Relaxed structures: VWIr2

One point defect at a time was put into VWIr2: W vacancy; He interstitial. The perfect cell has 32 atoms. Its lattice was held, and the atoms relaxed.

VWIr2 (P4/mmm), relaxed in r2SCAN:
{"group": "P4/mmm", "cell": {"a": 3.875, "c": 3.805}, "sites": [["Ir", "2e", 0, 0.5, 0.5], ["V", "1a", 0, 0, 0], ["W", "1c", 0.5, 0.5, 0]]}

VWIr2 (P4/mmm), relaxed in PBEsol:
{"group": "P4/mmm", "cell": {"a": 3.854, "c": 3.797}, "sites": [["Ir", "2e", 0, 0.5, 0.5], ["V", "1a", 0, 0, 0], ["W", "1c", 0.5, 0.5, 0]]}

A neutral W vacancy in VWIr2 (P4/mmm), 32-atom cell, relaxed in r2SCAN:
{"group": "I4/mmm", "cell": {"a": 7.751, "c": 15.218}, "sites": [["Ir", "16n", 0, 0.2483, 0.1247], ["Ir", "16n", 0, 0.2493, 0.3752], ["V", "8f", 0.25, 0.25, 0.25], ["V", "8h", 0.2469, 0.2469, 0.5], ["W", "2a", 0, 0, 0], ["W", "4c", 0, 0.5, 0], ["W", "4d", 0, 0.5, 0.25], ["W", "4e", 0, 0, 0.2526]]}

A neutral W vacancy in VWIr2 (P4/mmm), 32-atom cell, relaxed in PBEsol:
{"group": "I4/mmm", "cell": {"a": 7.708, "c": 15.189}, "sites": [["Ir", "16n", 0, 0.2484, 0.3754], ["Ir", "16n", 0, 0.2492, 0.1249], ["V", "8f", 0.25, 0.25, 0.25], ["V", "8h", 0.2468, 0.2468, 0], ["W", "2b", 0, 0, 0.5], ["W", "4c", 0, 0.5, 0], ["W", "4d", 0, 0.5, 0.25], ["W", "4e", 0, 0, 0.2476]]}

A neutral He interstitial in VWIr2 (P4/mmm), 32-atom cell, relaxed in r2SCAN:
33
Lattice="0 7.7507 0 -7.7507 0 0 3.8754 3.8754 7.6091" pbc="T T T"
Ir -3.875 2.029 1.688
Ir 0 1.962 1.842
Ir -5.819 3.903 1.837
Ir -1.931 3.903 1.837
Ir -3.875 5.823 1.832
Ir 0 5.849 1.826
Ir -5.802 7.786 1.863
Ir -1.949 7.786 1.863
W -1.844 1.989 3.747
W 1.844 1.989 3.747
V -3.875 3.919 3.747
V 0 3.915 3.747
W -1.871 5.8 3.747
W 1.871 5.8 3.747
V -3.875 7.468 3.747
V 0 7.757 3.747
He -3.875 9.052 3.744
Ir -1.949 7.786 5.631
Ir 1.949 7.786 5.631
Ir -1.932 3.903 5.657
Ir 1.932 3.903 5.657
Ir -3.875 5.823 5.662
Ir 0 5.849 5.668
Ir 0 9.713 5.652
Ir -3.875 9.778 5.805
V 0 3.899 7.543
W -1.958 5.838 7.54
W 1.958 5.838 7.54
V 0 7.768 7.529
V -3.875 3.892 7.574
V -3.875 7.775 7.56
W -1.918 9.713 7.563
W 1.918 9.713 7.563

A neutral He interstitial in VWIr2 (P4/mmm), 32-atom cell, relaxed in PBEsol:
33
Lattice="0 7.7083 0 -7.7083 0 0 3.8542 3.8542 7.5945" pbc="T T T"
Ir -3.854 2.008 1.693
Ir 0 1.949 1.837
Ir -5.786 3.878 1.835
Ir -1.922 3.878 1.835
Ir -3.854 5.79 1.834
Ir 0 5.813 1.825
Ir -5.771 7.74 1.853
Ir -1.937 7.74 1.853
W -1.834 1.973 3.74
W 1.834 1.973 3.74
V -3.854 3.9 3.74
V 0 3.896 3.74
W -1.868 5.772 3.74
W 1.868 5.772 3.74
V -3.854 7.464 3.74
V 0 7.711 3.74
He -3.854 9.043 3.739
Ir -1.923 3.878 5.644
Ir 1.923 3.878 5.644
Ir -3.854 5.79 5.646
Ir -1.937 7.74 5.627
Ir 1.937 7.74 5.627
Ir 0 9.657 5.643
Ir 0 5.813 5.654
Ir -3.854 9.716 5.786
V 0 3.876 7.527
W -1.944 5.804 7.525
W 1.944 5.804 7.525
V -3.854 7.73 7.547
V 0 7.724 7.517
W -1.91 9.658 7.549
W 1.91 9.658 7.549
V -3.854 3.87 7.557
